Relaxed structures: LaYCN2O2

In LaYCN2O2, every C atom was replaced by Si or Ge. Each began in the structure of LaYCN2O2, and the atoms and the lattice relaxed within its symmetry.

LaYCN2O2 (P3m1), relaxed in PBEsol (GPAW):
{"group": "P3m1", "cell": {"a": 3.831, "c": 8.229}, "sites": [["C", "1a", 0, 0, 0.6737], ["La", "1b", "1/3", "2/3", 0.0014], ["N", "1a", 0, 0, 0.5239], ["N", "1a", 0, 0, 0.824], ["O", "1b", "1/3", "2/3", 0.2948], ["O", "1c", "2/3", "1/3", 0.09], ["Y", "1c", "2/3", "1/3", 0.3603]]}

LaYCN2O2 (P3m1), relaxed in LAK (VASP):
{"group": "P3m1", "cell": {"a": 3.885, "c": 8.371}, "sites": [["C", "1a", 0, 0, 0.6732], ["La", "1b", "1/3", "2/3", 0.0012], ["N", "1a", 0, 0, 0.526], ["N", "1a", 0, 0, 0.8206], ["O", "1b", "1/3", "2/3", 0.2956], ["O", "1c", "2/3", "1/3", 0.0891], ["Y", "1c", "2/3", "1/3", 0.3623]]}

LaYSiN2O2 (P3m1), relaxed in PBEsol (GPAW):
{"group": "P3m1", "cell": {"a": 3.823, "c": 8.986}, "sites": [["La", "1b", "1/3", "2/3", 0.016], ["N", "1a", 0, 0, 0.4947], ["N", "1a", 0, 0, 0.8533], ["O", "1b", "1/3", "2/3", 0.2861], ["O", "1c", "2/3", "1/3", 0.0976], ["Si", "1a", 0, 0, 0.674], ["Y", "1c", "2/3", "1/3", 0.3465]]}

LaYSiN2O2 (P3m1), relaxed in r2SCAN (VASP):
{"group": "P3m1", "cell": {"a": 3.853, "c": 9.046}, "sites": [["La", "1b", "1/3", "2/3", 0.0161], ["N", "1a", 0, 0, 0.4979], ["N", "1a", 0, 0, 0.8504], ["O", "1b", "1/3", "2/3", 0.2861], ["O", "1c", "2/3", "1/3", 0.0966], ["Si", "1a", 0, 0, 0.6742], ["Y", "1c", "2/3", "1/3", 0.3469]]}

LaYSiN2O2 (P3m1), relaxed in LAK (VASP):
{"group": "P3m1", "cell": {"a": 3.891, "c": 9.112}, "sites": [["La", "1b", "1/3", "2/3", 0.016], ["N", "1a", 0, 0, 0.4991], ["N", "1a", 0, 0, 0.8483], ["O", "1b", "1/3", "2/3", 0.2869], ["O", "1c", "2/3", "1/3", 0.0963], ["Si", "1a", 0, 0, 0.6737], ["Y", "1c", "2/3", "1/3", 0.3478]]}

LaYGeN2O2 (P3m1), relaxed in PBEsol (GPAW) (doubtful: two programs disagree under PBEsol):
{"group": "P3m1", "cell": {"a": 3.834, "c": 9.15}, "sites": [["Ge", "1a", 0, 0, 0.674], ["La", "1b", "1/3", "2/3", 0.0192], ["N", "1a", 0, 0, 0.4869], ["N", "1a", 0, 0, 0.8612], ["O", "1b", "1/3", "2/3", 0.2842], ["O", "1c", "2/3", "1/3", 0.0993], ["Y", "1c", "2/3", "1/3", 0.3434]]}

LaYGeN2O2 (P3m1), relaxed in LAK (VASP):
{"group": "P3m1", "cell": {"a": 3.905, "c": 9.31}, "sites": [["Ge", "1a", 0, 0, 0.6739], ["La", "1b", "1/3", "2/3", 0.0197], ["N", "1a", 0, 0, 0.4899], ["N", "1a", 0, 0, 0.8577], ["O", "1b", "1/3", "2/3", 0.2845], ["O", "1c", "2/3", "1/3", 0.0984], ["Y", "1c", "2/3", "1/3", 0.344]]}

LaYGeN2O2 (P3m1), relaxed in MS-B86bl (VASP):
{"group": "P3m1", "cell": {"a": 3.885, "c": 9.228}, "sites": [["Ge", "1a", 0, 0, 0.6749], ["La", "1b", "1/3", "2/3", 0.0195], ["N", "1a", 0, 0, 0.4913], ["N", "1a", 0, 0, 0.8583], ["O", "1b", "1/3", "2/3", 0.2834], ["O", "1c", "2/3", "1/3", 0.0974], ["Y", "1c", "2/3", "1/3", 0.3433]]}

LaYSiN2O2 (P3m1), held on the lattice of LaYCN2O2, relaxed in HSE06 (VASP):
{"group": "P3m1", "cell": {"a": 3.852, "c": 8.279}, "sites": [["La", "1b", "1/3", "2/3", 0.0145], ["N", "1a", 0, 0, 0.4847], ["N", "1a", 0, 0, 0.8619], ["O", "1b", "1/3", "2/3", 0.2914], ["O", "1c", "2/3", "1/3", 0.0923], ["Si", "1a", 0, 0, 0.6734], ["Y", "1c", "2/3", "1/3", 0.3499]]}

LaYSiN2O2 (P3m1), held on the lattice of LaYCN2O2, relaxed in PBEsol (GPAW):
{"group": "P3m1", "cell": {"a": 3.831, "c": 8.229}, "sites": [["La", "1b", "1/3", "2/3", 0.0132], ["N", "1a", 0, 0, 0.4802], ["N", "1a", 0, 0, 0.8655], ["O", "1b", "1/3", "2/3", 0.2922], ["O", "1c", "2/3", "1/3", 0.0931], ["Si", "1a", 0, 0, 0.6729], ["Y", "1c", "2/3", "1/3", 0.351]]}

LaYSiN2O2 (P3m1), held on the lattice of LaYCN2O2, relaxed in r2SCAN (VASP):
{"group": "P3m1", "cell": {"a": 3.855, "c": 8.306}, "sites": [["La", "1b", "1/3", "2/3", 0.0136], ["N", "1a", 0, 0, 0.4843], ["N", "1a", 0, 0, 0.862], ["O", "1b", "1/3", "2/3", 0.2915], ["O", "1c", "2/3", "1/3", 0.0926], ["Si", "1a", 0, 0, 0.6733], ["Y", "1c", "2/3", "1/3", 0.3509]]}

LaYSiN2O2 (P3m1), held on the lattice of LaYCN2O2, relaxed in LAK (VASP):
{"group": "P3m1", "cell": {"a": 3.885, "c": 8.372}, "sites": [["La", "1b", "1/3", "2/3", 0.0138], ["N", "1a", 0, 0, 0.4859], ["N", "1a", 0, 0, 0.8599], ["O", "1b", "1/3", "2/3", 0.2915], ["O", "1c", "2/3", "1/3", 0.0929], ["Si", "1a", 0, 0, 0.6731], ["Y", "1c", "2/3", "1/3", 0.3511]]}
